Crystal record: Sb6S4Se2Te3 (Cm)

The starting structure is that of Sb2Te3 (R-3m), with 4/9 of the Te replaced by S and 2/9 of the Te replaced by Se in one ordered arrangement.

Structure relaxed by r2SCAN+D3(BJ) in our DFT code. Relaxed separately: rVV10 (our DFT code).

Computing times, on virtual CPUs of a shared AMD EPYC server
Method | k-points | One run
r2SCAN+D3(BJ) (our DFT code) | 6×3×6 | 1.6 min on 4 CPUs
r2SCAN+D3(BJ) (VASP) | 6×3×6 | not given
rVV10 (our DFT code) | 6×3×6 | 2.4 min on 2 CPUs
r2SCAN+rVV10 (VASP) | 6×3×6 | not given
HLE17 (VASP) | 6×3×6 | not given
HSE12s (our DFT code) | 4×2×4 | 2.4 min on 4 CPUs
HSE06+D3(BJ) (our DFT code) | 4×2×4 | 2.4 min on 4 CPUs
G0W0@r2SCAN (VASP) | 5×2×5 | not given
One run is the wall time to compute the 15-atom cell from scratch, at fixed geometry with those k-points, plus any analysis of its bands, orbitals and charges, which differs between methods. Semilocal runs correct the energies, forces and stresses of HSE12s (our DFT code) and HSE06+D3(BJ) (our DFT code) for a coarse k-mesh, and a single run's time leaves them out.

Spin-orbit coupling is left out of the properties listed below, though the crystal holds Sb and Te. The formation energy's elemental references include the S8 molecule.

Property | Method and value
Band gap (eV) | r2SCAN+D3(BJ) gives 0.49, rVV10 gives 0.28
Formation energy (eV/atom) | r2SCAN+D3(BJ) gives −0.247, rVV10 gives −0.261
Volume per atom (Å³) | r2SCAN+D3(BJ) gives 27.92, rVV10 gives 28.98

In r2SCAN+D3(BJ) the gap is nearly direct.

At 0 K, the machine-learned potential PET-MAD-S 1.6+D3(BJ) finds it unstable, with imaginary vibration in a supercell of 60 atoms (down to 70i cm⁻¹).

The crystal is monoclinic, Cm (No. 8), with a = 21.050 Å, b = 4.058 Å, c = 10.107 Å, β = 104.1°. Its sites are S 2a (0.0014, 0, 0.0098), 2a (0.9291, 0, 0.3229), 2a (0.5863, 0, 0.3252), 2a (0.3340, 0, 0.9932); Se 2a (0.6656, 0, 0.0128), 2a (0.4058, 0, 0.6658); Sb 2a (0.2021, 0, 0.8247), 2a (0.1270, 0, 0.1855), 2a (0.8702, 0, 0.8270), 2a (0.8070, 0, 0.1867), 2a (0.5315, 0, 0.8186), 2a (0.4668, 0, 0.1812); Te 2a (0.2697, 0, 0.3626), 2a (0.0675, 0, 0.6404), 2a (0.7360, 0, 0.6435).